Tetragonal Fe4Pd7Cu17 from first principles

The starting structure is that of PdCu3 (P4/mmm), with the Cu on one of its sites replaced by Fe.

VASP relaxed the atoms and the lattice in PBE, with PBE PAW potentials (Fe_pv, Cu, Pd), a 520 eV cutoff, Gaussian smearing of 0.1 eV and 7×7×1 k-points along the computed cell's own vectors. The spins are collinear and spin–orbit coupling is left out, so no moment has an orbital part. An atom's moment is the part within a sphere round it, so the atoms' moments needn't add up to the cell's. In a test, such moments on V to Ni lay typically 0.2 to 0.4 μB from measured ordered moments. In a test, a search of spin orders like the one below ended with antiparallel spins for three in four known antiferromagnets, and with parallel ones for seven in eight ferromagnets.

Computing times, on virtual CPUs of a shared Intel Xeon server
Method | k-points | Work | Runs | Total CPU time
PBE (VASP) | 7×7×1 | 1 cell of 28 atoms, relaxed | 4 | 5.5 h
A total includes any relaxation, mostly from another method's geometry, and further runs for band edges, spin states, other properties or references, whose cells and meshes can differ.

The PBE formation energy is against the pure elements, each relaxed by the same method, and has no fitted corrections. In a test on known compounds, such values lay typically 0.05 eV per atom from measured enthalpies, and over 0.18 in one case of ten. It doesn't show whether the crystal is stable against other compounds.

The crystal is tetragonal (P4/mmm). Its 28-atom cell in fractional coordinates:
a, b, c = 3.713, 3.713, 26.226 Å; α, β, γ = 90°, 90°, 90°
Fe 0 0.5 0.2856
Fe 0.5 0 0.7144
Fe 0 0.5 0.7144
Fe 0.5 0 0.2856
Cu 0 0.5 0.1421
Cu 0 0 0.9289
Cu 0.5 0.5 0.6426
Cu 0 0 0.7863
Cu 0 0.5 0.8579
Cu 0 0 0.0711
Cu 0 0.5 0.5709
Cu 0.5 0 0.1421
Cu 0.5 0 0.4291
Cu 0.5 0 0.8579
Cu 0.5 0 0.5709
Cu 0.5 0.5 0.3574
Cu 0 0.5 0.4291
Cu 0 0 0.2137
Cu 0.5 0.5 0.5
Cu 0.5 0 0
Cu 0 0.5 0
Pd 0 0 0.3572
Pd 0.5 0.5 0.9287
Pd 0 0 0.6428
Pd 0.5 0.5 0.7859
Pd 0 0 0.5
Pd 0.5 0.5 0.0713
Pd 0.5 0.5 0.2142

Spin moments in μB, in the same order of atoms:
PBE: 2.86 2.86 2.86 2.86 0.00 0.01 0.06 0.06 0.00 0.01 0.00 0.00 0.00 0.00 0.00 0.06 0.00 0.06 0.01 0.01 0.01 0.14 0.01 0.14 0.14 0.00 0.01 0.14

Property | Method and value
Net spin moment of the 28-atom cell | PBE gives 12.25 μB
Formation energy | PBE gives −0.062 eV/atom
Volume | PBE gives 12.92 Å³ per atom

In PBE the state given has parallel spins, and no gap or one of under 0.1 eV. Its spins started with sizes of 3 μB on Fe. The crystal was first relaxed from a start with parallel spins, and two other patterns of signs were then tried at that geometry. The first state is the one given. The nearest other had antiparallel spins that cancel, and lay 18 meV per atom of Fe above it. An order that wasn't tried may lie lower. The relaxation kept the symmetry of the atoms and their starting spins. Any distortions of under 0.02 Å were then averaged out.